Crystal record: MgCuBi (P4/nmm)

The starting structure is that of MgCuAs (P4/nmm), with As replaced by Bi.

PBEsol: plane-wave DFT (VASP), gave the structure
PET-OMat-S: machine-learned potential, relaxed for itself

Computing times, on virtual CPUs of a shared Intel Xeon (Granite Rapids) server
Method | k-points | One run
PBEsol (VASP) | 9×9×6 | not given
r2SCAN+D4+SOC (our DFT code) | 9×9×6 | 4.5 min on 2 CPUs
PET-OMat-S | n/a | under 1 s on 1 CPU
One run is the wall time to compute the 6-atom cell from scratch, at fixed geometry with those k-points, plus any analysis of its bands, orbitals and charges, which differs between methods.

A machine-learned potential finds that this structure, once disturbed, distorts and gains at least 7 meV per atom. The density of states is a broadened average over interpolated bands, and can be 20% or more from the value at the Fermi level itself.

The crystal is tetragonal, P4/nmm (No. 129, origin choice 1), with a = 4.402 Å, c = 6.436 Å. Its sites are Mg 2c (0, 1/2, 0.258); Cu 2a (0, 0, 0); Bi 2c (1/2, 0, 0.274).

Method | Formation energy (eV/atom) | Volume per atom (Å³) | Density of states at E_F (states/eV per atom)
PBEsol | −0.085 | 20.79 | 0.20
PET-OMat-S | −0.045 | 21.67 | n/a

It has no band gap in PBEsol.

At 0 K, PET-OMat-S finds it unstable against strain.